Relaxed structures: Ba4ZnAg2Al

The Ag and Zn atoms of Ba4ZnAg2Al were arranged in different patterns on the sites that they share. All patterns used one cell of 16 atoms with 6 of these sites, and the atoms and the lattice relaxed.

Ba4ZnAg2Al (Pmm2), Pmm2 order with 50% unlike pairs, relaxed in r2SCAN (VASP):
{"group": "Pmm2", "cell": {"a": 4.793, "b": 5.178, "c": 11.713}, "sites": [["Ag", "1a", 0, 0, 0.6974], ["Ag", "1b", 0, 0.5, 0.1973], ["Al", "1d", 0.5, 0.5, 0.1019], ["Ba", "1a", 0, 0, 0.0052], ["Ba", "1b", 0, 0.5, 0.4989], ["Ba", "1c", 0.5, 0, 0.2954], ["Ba", "1d", 0.5, 0.5, 0.7926], ["Zn", "1c", 0.5, 0, 0.593]]}

Ba4ZnAg2Al (Pmm2), Pmm2 order with 50% unlike pairs, relaxed in PBEsol (VASP):
{"group": "Pmm2", "cell": {"a": 4.703, "b": 5.01, "c": 11.626}, "sites": [["Ag", "1a", 0, 0, 0.6999], ["Ag", "1b", 0, 0.5, 0.2005], ["Al", "1d", 0.5, 0.5, 0.0973], ["Ba", "1a", 0, 0, 0.0039], ["Ba", "1b", 0, 0.5, 0.5009], ["Ba", "1c", 0.5, 0, 0.2952], ["Ba", "1d", 0.5, 0.5, 0.792], ["Zn", "1c", 0.5, 0, 0.5918]]}

Ba4ZnAg2Al (C2), relaxed in PBEsol (VASP):
{"group": "C2", "cell": {"a": 9.461, "b": 23.45, "c": 6.844, "beta": 133.7}, "sites": [["Ag", "2a", 0, 0.4573, 0], ["Ag", "2b", 0, 0.6497, 0.5], ["Ag", "4c", 0.2406, 0.8978, 0.9971], ["Al", "4c", 0.2413, 0.2015, 0.4948], ["Ba", "2a", 0, 0.1023, 0], ["Ba", "2a", 0, 0.6036, 0], ["Ba", "2b", 0, 0.4983, 0.5], ["Ba", "2b", 0, 0.9986, 0.5], ["Ba", "4c", 0.241, 0.7476, 0.9876], ["Ba", "4c", 0.242, 0.3543, 0.4884], ["Zn", "2a", 0, 0.9543, 0], ["Zn", "2b", 0, 0.1521, 0.5]]}

Ba4ZnAg2Al (Cm), relaxed in PBEsol (VASP):
{"group": "Cm", "cell": {"a": 9.447, "b": 9.964, "c": 12.559, "beta": 112.06}, "sites": [["Ag", "2a", 0.052, 0.5, 0.5889], ["Ag", "2a", 0.3435, 0, 0.703], ["Ag", "4b", 0.1004, 0.2482, 0.2006], ["Al", "4b", 0.2988, 0.2525, 0.0975], ["Ba", "2a", 0.0042, 0, 0.0029], ["Ba", "2a", 0.3957, 0.5, 0.2967], ["Ba", "2a", 0.3999, 0, 0.2937], ["Ba", "2a", 0.4997, 0, 0.0044], ["Ba", "4b", 0.146, 0.2557, 0.7914], ["Ba", "4b", 0.2509, 0.2438, 0.5017], ["Zn", "2a", 0.0407, 0, 0.5934], ["Zn", "2a", 0.354, 0.5, 0.6978]]}

Ba4ZnAg2Al (Pmm2), Pmm2 order with 0% unlike pairs, relaxed in r2SCAN (VASP):
{"group": "Pmm2", "cell": {"a": 4.773, "b": 5.051, "c": 12.125}, "sites": [["Ag", "1a", 0, 0, 0.5841], ["Ag", "1c", 0.5, 0, 0.7107], ["Al", "1b", 0, 0.5, 0.0979], ["Ba", "1a", 0, 0, 0.2914], ["Ba", "1b", 0, 0.5, 0.7915], ["Ba", "1c", 0.5, 0, 0.0062], ["Ba", "1d", 0.5, 0.5, 0.5066], ["Zn", "1d", 0.5, 0.5, 0.1933]]}

Ba4ZnAg2Al (Pmm2), Pmm2 order with 0% unlike pairs, relaxed in PBEsol (VASP):
{"group": "Pmm2", "cell": {"a": 4.709, "b": 4.9, "c": 11.933}, "sites": [["Ag", "1a", 0, 0, 0.7108], ["Ag", "1c", 0.5, 0, 0.5835], ["Al", "1d", 0.5, 0.5, 0.0961], ["Ba", "1a", 0, 0, 0.0053], ["Ba", "1b", 0, 0.5, 0.5061], ["Ba", "1c", 0.5, 0, 0.2924], ["Ba", "1d", 0.5, 0.5, 0.7906], ["Zn", "1b", 0, 0.5, 0.1968]]}
